Relaxed structures: Hf6Ta2TeSSe14

One point defect at a time was put into a sheet of Hf6Ta2TeSSe14: Hf vacancy (site 3 of 4); Hf vacancy (site 4 of 4). The perfect cell has 24 atoms. Its lattice was held, and the atoms relaxed.

A neutral Hf vacancy (site 3 of 4) in a sheet of Hf6Ta2TeSSe14, 24-atom cell, relaxed in PBE (VASP):
23
Lattice="-6.4015 7.3886 0 -6.4015 -7.3886 0 0 0 16.2823" pbc="T T F"
Te -10.994 0 6.372
Se -7.507 -1.877 6.532
Se -7.507 1.877 6.532
Se -7.406 -5.39 6.569
Se -4.318 -3.636 6.571
Se -4.318 3.636 6.571
Se -7.406 5.39 6.569
S -4.229 0 6.728
Hf -6.376 0 8.057
Ta -6.325 -3.738 8.209
Hf -9.645 -1.872 8.161
Hf -3.071 -1.765 8.17
Hf -3.071 1.765 8.17
Hf -9.645 1.872 8.161
Ta -6.325 3.738 8.209
Se -5.356 -5.441 9.698
Se -8.482 -3.689 9.737
Se -5.368 -1.837 9.714
Se -8.557 0 9.708
Se -5.368 1.837 9.714
Se -8.482 3.689 9.737
Se -5.356 5.441 9.698
Se -2.097 0 9.758

A neutral Hf vacancy (site 4 of 4) in a sheet of Hf6Ta2TeSSe14, 24-atom cell, relaxed in PBE (VASP):
23
Lattice="-6.4015 7.3886 0 -6.4015 -7.3886 0 0 0 16.2823" pbc="T T F"
Te -10.617 0 6.303
Se -7.414 -5.512 6.554
Se -4.323 -3.76 6.558
Se -7.486 -1.958 6.609
S -4.166 0 6.606
Se -7.486 1.958 6.609
Se -4.323 3.76 6.558
Se -7.414 5.512 6.554
Hf -3.302 -1.765 8.005
Hf -3.302 1.765 8.005
Ta -6.408 -3.576 8.144
Ta -6.408 3.576 8.144
Hf -0.049 0 8.185
Hf -9.518 -1.841 8.298
Hf -9.518 1.841 8.298
Se -5.372 -5.522 9.741
Se -8.475 -3.791 9.733
Se -5.314 -1.98 9.7
Se -2.194 0 9.723
Se -5.314 1.98 9.7
Se -8.475 3.791 9.733
Se -5.372 5.522 9.741
Se -8.604 0 9.824
